Computed properties of Li2TiWO6 (R3)

The starting structure is that of NaNbO3 (R-3), with Nb replaced by equal parts of Ti and W and Na replaced by Li in one ordered arrangement.

Method
Structure relaxed by PBEsol in the program VASP. Also run on that structure: the hybrid HSEsol (VASP) and MS2 (GPAW). Relaxed separately: the machine-learned potential PET-OMat-S.

Computing times, on virtual CPUs of a shared server
Method | k-points | One run
PBEsol (VASP) | 6×6×6 | not given
MS2 (GPAW) | 6×6×6 | 5.7 min on 4 CPUs
HSEsol (VASP) | 4×4×4 | not given
PET-OMat-S | n/a | under 1 s on 1 CPU
One run is the wall time to compute the 10-atom cell from scratch, at fixed geometry with those k-points, plus any analysis of its bands, orbitals and charges, which differs between methods.

Spin-orbit coupling is left out of the properties listed below, though the crystal holds W. In PBEsol, the valence edge lies off the points of symmetry and was only roughly located, which at times puts the hole mass 10% or more off.

Structure
data_Li2TiWO6
_symmetry_space_group_name_H-M 'R3'
_symmetry_Int_Tables_number 146
_cell_length_a 5.069
_cell_length_b 5.069
_cell_length_c 14.09
_cell_angle_alpha 90
_cell_angle_beta 90
_cell_angle_gamma 120
loop_
_atom_site_label
_atom_site_fract_x
_atom_site_fract_y
_atom_site_fract_z
Li1 0 0 0.6441
Li2 0 0 0.3587
O1 0.3518 0.3062 0.0897
O2 0.3251 0.0326 0.2442
Ti1 0 0 0.1445
W1 0 0 0.8508

Li has 6 O at 2.08 to 2.25 Å; Ti has 6 O at 1.85 to 2.11 Å; W has 6 O at 1.84 to 2.03 Å.

Stability
At 0 K, PBEsol finds no imaginary vibration at the zone centre.

Properties
Property | Method and value
Band gap (eV) | PBEsol gives 3.59, HSEsol gives 4.97, MS2 gives 3.90
Formation energy (eV/atom) | PBEsol gives −2.549
Volume per atom (Å³) | PBEsol gives 10.45, PET-OMat-S gives 10.96
Mean static permittivity | PBEsol gives 21.8
Bulk modulus (GPa) | PBEsol gives 94, PET-OMat-S gives 85
Harmonic-mean hole mass (m_e) | PBEsol gives 1.75, MS2 gives 1.76
Long-wavelength refractive index | PBEsol gives 2.17

In PBEsol the gap is nearly direct; the valence edge is mainly O p; the conduction edge is mainly W d and Ti d.